Relaxed structures: TiSi2

Films of TiSi2 with (001) faces were cut to different thicknesses. Each has the bulk's composition, and bare surfaces. The in-plane lattice was held at the bulk's, and all atoms relaxed.

The (001) surface of TiSi2 (Fddd), 4.2 Å film, relaxed in LDA (Quantum ESPRESSO):
6
Lattice="4.6957 -0.0002 0 -2.3174 4.084 0 0 0 15.1151" pbc="T T F"
Si 2.221 1.282 6.461
Si 0.158 2.801 6.461
Ti 0 0 6.659
Ti -1.159 2.042 8.456
Si 1.316 0.759 8.654
Si 1.062 3.324 8.654

The (001) surface of TiSi2 (Fddd), 6.3 Å film, relaxed in LDA (Quantum ESPRESSO):
9
Lattice="4.6957 -0.0002 0 -2.3174 4.084 0 0 0 17.2302" pbc="T T F"
Ti 0 0 6.48
Si 2.307 1.36 6.489
Si 0.071 2.724 6.489
Si 1.212 0.662 8.615
Ti -1.159 2.042 8.615
Si 1.167 3.422 8.615
Si 3.551 0.636 10.741
Si -1.173 3.448 10.741
Ti 1.189 2.042 10.75

The (001) surface of TiSi2 (Fddd), 8.5 Å film, relaxed in LDA (Quantum ESPRESSO):
12
Lattice="4.6957 -0.0002 0 -2.3174 4.084 0 0 0 19.3454" pbc="T T F"
Ti 0 0 6.5
Si 2.276 1.344 6.498
Si 0.102 2.74 6.498
Si 1.211 0.674 8.617
Ti -1.159 2.042 8.577
Si 1.167 3.41 8.617
Si 3.559 0.673 10.728
Si -1.18 3.41 10.728
Ti 1.189 2.042 10.768
Ti 2.348 0 12.845
Si -0.072 1.344 12.848
Si 2.45 2.739 12.848

The (001) surface of TiSi2 (Fddd), 10.6 Å film, relaxed in LDA (Quantum ESPRESSO):
15
Lattice="4.6957 -0.0002 0 -2.3174 4.084 0 0 0 21.4605" pbc="T T F"
Ti 0 0 6.501
Si 2.286 1.345 6.505
Si 0.092 2.739 6.505
Si 1.197 0.667 8.621
Ti -1.159 2.042 8.597
Si 1.181 3.417 8.621
Si 3.553 0.665 10.73
Ti 1.189 2.042 10.73
Si -1.175 3.419 10.73
Si -0.011 1.371 12.839
Si 2.389 2.713 12.839
Ti 2.348 0 12.863
Ti 0 0 14.959
Si 2.337 1.432 14.956
Si 0.041 2.652 14.956
